Relaxed structures: Pt4Cu

In Pt4Cu, one Cu atom in 6 was replaced by Fe or Cd. All runs used one cell of 30 atoms, in which the atoms and the lattice relaxed.

Pt4Cu (C2/m), relaxed in r2SCAN:
{"group": "C2/m", "cell": {"a": 8.666, "b": 3.892, "c": 6.13, "beta": 134.98}, "sites": [["Cu", "2a", 0, 0, 0], ["Pt", "4i", 0.1056, 0.5, 0.8064], ["Pt", "4i", 0.201, 0, 0.5954]]}

Pt4Cu (C2/m), relaxed in PBEsol:
{"group": "C2/m", "cell": {"a": 8.612, "b": 3.876, "c": 6.091, "beta": 134.98}, "sites": [["Cu", "2a", 0, 0, 0], ["Pt", "4i", 0.1048, 0.5, 0.8058], ["Pt", "4i", 0.2011, 0, 0.5963]]}

Pt4Cu (C2/m), relaxed in HISS:
{"group": "C2/m", "cell": {"a": 8.794, "b": 3.747, "c": 6.212, "beta": 134.93}, "sites": [["Cu", "2a", 0, 0, 0], ["Pt", "4i", 0.1087, 0.5, 0.8074], ["Pt", "4i", 0.1988, 0, 0.59]]}

Pt4Cu (C2/m), relaxed in HSE06:
{"group": "C2/m", "cell": {"a": 8.778, "b": 3.787, "c": 6.203, "beta": 134.97}, "sites": [["Cu", "2a", 0, 0, 0], ["Pt", "4i", 0.1078, 0.5, 0.4084], ["Pt", "4i", 0.1994, 0, 0.8073]]}

Fe substituting for Cu in Pt4Cu (C2/m), 1 in 6, spin-polarized, relaxed in r2SCAN:
{"group": "C2/m", "cell": {"a": 8.675, "b": 11.702, "c": 8.671, "beta": 90.01}, "sites": [["Cu", "2d", 0, 0.5, 0.5], ["Cu", "4g", 0, 0.3344, 0], ["Cu", "4h", 0, 0.1667, 0.5], ["Fe", "2a", 0, 0, 0], ["Pt", "4i", 0.0963, 0.5, 0.2034], ["Pt", "4i", 0.097, 0, 0.7026], ["Pt", "4i", 0.2023, 0, 0.4026], ["Pt", "4i", 0.2033, 0.5, 0.9043], ["Pt", "8j", 0.0966, 0.1666, 0.2017], ["Pt", "8j", 0.097, 0.3337, 0.7022], ["Pt", "8j", 0.2011, 0.1666, 0.9029], ["Pt", "8j", 0.2027, 0.3336, 0.4035]]}

Fe substituting for Cu in Pt4Cu (C2/m), 1 in 6, spin-polarized, relaxed in PBEsol:
{"group": "C2/m", "cell": {"a": 8.619, "b": 11.641, "c": 8.616, "beta": 90.03}, "sites": [["Cu", "2d", 0, 0.5, 0.5], ["Cu", "4g", 0, 0.3341, 0], ["Cu", "4h", 0, 0.1666, 0.5], ["Fe", "2a", 0, 0, 0], ["Pt", "4i", 0.0962, 0.5, 0.2025], ["Pt", "4i", 0.0974, 0, 0.7024], ["Pt", "4i", 0.2017, 0, 0.4029], ["Pt", "4i", 0.2029, 0.5, 0.9038], ["Pt", "8j", 0.0969, 0.1666, 0.2009], ["Pt", "8j", 0.0975, 0.3335, 0.7018], ["Pt", "8j", 0.2008, 0.1664, 0.9027], ["Pt", "8j", 0.2018, 0.3333, 0.4029]]}

Cd substituting for Cu in Pt4Cu (C2/m), 1 in 6, relaxed in r2SCAN:
{"group": "C2/m", "cell": {"a": 8.719, "b": 11.725, "c": 8.715, "beta": 90.05}, "sites": [["Cd", "2a", 0, 0, 0], ["Cu", "2d", 0, 0.5, 0.5], ["Cu", "4g", 0, 0.3313, 0], ["Cu", "4h", 0, 0.1675, 0.5], ["Pt", "4i", 0.0971, 0, 0.6947], ["Pt", "4i", 0.0995, 0.5, 0.2049], ["Pt", "4i", 0.1947, 0.5, 0.9042], ["Pt", "4i", 0.2048, 0, 0.3995], ["Pt", "8j", 0.0952, 0.3337, 0.702], ["Pt", "8j", 0.0979, 0.1682, 0.2072], ["Pt", "8j", 0.2031, 0.334, 0.4058], ["Pt", "8j", 0.2058, 0.1687, 0.901]]}

Cd substituting for Cu in Pt4Cu (C2/m), 1 in 6, relaxed in PBEsol:
{"group": "C2/m", "cell": {"a": 8.657, "b": 11.69, "c": 8.653, "beta": 90.05}, "sites": [["Cd", "2a", 0, 0, 0], ["Cu", "2d", 0, 0.5, 0.5], ["Cu", "4g", 0, 0.3315, 0], ["Cu", "4h", 0, 0.1674, 0.5], ["Pt", "4i", 0.0973, 0, 0.6945], ["Pt", "4i", 0.0997, 0.5, 0.2043], ["Pt", "4i", 0.1944, 0.5, 0.9037], ["Pt", "4i", 0.2043, 0, 0.3995], ["Pt", "8j", 0.0955, 0.3336, 0.7014], ["Pt", "8j", 0.0984, 0.1682, 0.2064], ["Pt", "8j", 0.2026, 0.3339, 0.4053], ["Pt", "8j", 0.2048, 0.1686, 0.9007]]}

Cd substituting for Cu in Pt4Cu (C2/m), 1 in 6, relaxed in HISS:
{"group": "C2/m", "cell": {"a": 8.827, "b": 11.318, "c": 8.837, "beta": 90.08}, "sites": [["Cd", "2a", 0, 0, 0], ["Cu", "2d", 0, 0.5, 0.5], ["Cu", "4g", 0, 0.3313, 0], ["Cu", "4h", 0, 0.1673, 0.5], ["Pt", "4i", 0.097, 0, 0.6988], ["Pt", "4i", 0.0973, 0.5, 0.2069], ["Pt", "4i", 0.199, 0.5, 0.9044], ["Pt", "4i", 0.2067, 0, 0.4016], ["Pt", "8j", 0.0953, 0.3336, 0.7044], ["Pt", "8j", 0.0973, 0.168, 0.2102], ["Pt", "8j", 0.2053, 0.3339, 0.406], ["Pt", "8j", 0.209, 0.1684, 0.9013]]}

Cd substituting for Cu in Pt4Cu (C2/m), 1 in 6, relaxed in HSE06:
{"group": "C2/m", "cell": {"a": 8.807, "b": 11.44, "c": 8.82, "beta": 90.1}, "sites": [["Cd", "2a", 0, 0, 0], ["Cu", "2d", 0, 0.5, 0.5], ["Cu", "4g", 0, 0.3312, 0], ["Cu", "4h", 0, 0.1674, 0.5], ["Pt", "4i", 0.097, 0, 0.6977], ["Pt", "4i", 0.098, 0.5, 0.2062], ["Pt", "4i", 0.1978, 0.5, 0.9044], ["Pt", "4i", 0.2061, 0, 0.401], ["Pt", "8j", 0.0952, 0.3336, 0.7037], ["Pt", "8j", 0.0975, 0.168, 0.2095], ["Pt", "8j", 0.2047, 0.334, 0.4061], ["Pt", "8j", 0.2082, 0.1686, 0.9013]]}
